Monoclinic AsSb3Se3Te3 from first principles

AsSb3Se3Te3 was built from InSb3Se3Te3 (Pm; itself made from Sb2Te3 by substitution) by replacing In by As.

Structure relaxed by r2SCAN+rVV10 in our DFT code. Also run on that structure: the hybrid HSE06 (VASP). Relaxed separately: rVV10 (our DFT code).

Computing times, on virtual CPUs of a shared AMD EPYC server
Method | k-points | One run
r2SCAN+rVV10 (our DFT code) | 4×6×3 | 82 s on 2 CPUs
r2SCAN+rVV10 (VASP) | 4×6×3 | not given
rVV10 (our DFT code) | 4×6×3 | 82 s on 1 CPU
r2SCAN+rVV10+SOC (our DFT code) | 4×6×3 | 65 s on 4 CPUs
PBE0 (VASP) | 2×3×2 | not given
HSE06 (VASP) | 2×3×2 | not given
One run is the wall time to compute the 10-atom cell from scratch, at fixed geometry with those k-points, plus any analysis of its bands, orbitals and charges, which differs between methods.

Spin-orbit coupling is left out of the properties listed below, though the crystal holds Sb and Te.

The crystal is monoclinic (Pm). Its primitive cell in JSON:
{"lattice_angstrom": [[7.1312, 0.0, 0.0986], [0.0, 4.0948, 0.0], [-2.2456, 0.0, 10.023]], "species": ["Se", "Se", "Se", "As", "Sb", "Sb", "Sb", "Te", "Te", "Te"], "fractional": [[0.9967, 0.0, 0.9901], [0.2707, 0.5, 0.3563], [0.7514, 0.5, 0.6598], [0.0868, 0.5, 0.7863], [0.6389, 0.0, 0.8232], [0.3872, 0.0, 0.2113], [0.8879, 0.5, 0.1715], [0.7771, 0.0, 0.3565], [0.2129, 0.0, 0.6452], [0.4904, 0.5, 0.9998]]}

Band gap (eV): r2SCAN+rVV10 gives 0.26, HSE06 gives 0.51, rVV10 gives 0.13
Formation energy (eV/atom): r2SCAN+rVV10 gives −0.150, rVV10 gives −0.142
Volume per atom (Å³): r2SCAN+rVV10 gives 29.36, rVV10 gives 30.42
Bulk modulus (GPa): rVV10 gives 31

The r2SCAN+rVV10 gap is so narrow that the bands may be crossed or inverted. PBE0 typically makes a semiconductor's gap 0.5 eV too wide. The hybrid PBE0 in the program VASP disagrees on the band gap, giving 1.00 eV.

At 0 K, r2SCAN+rVV10 finds no imaginary vibration at the zone centre.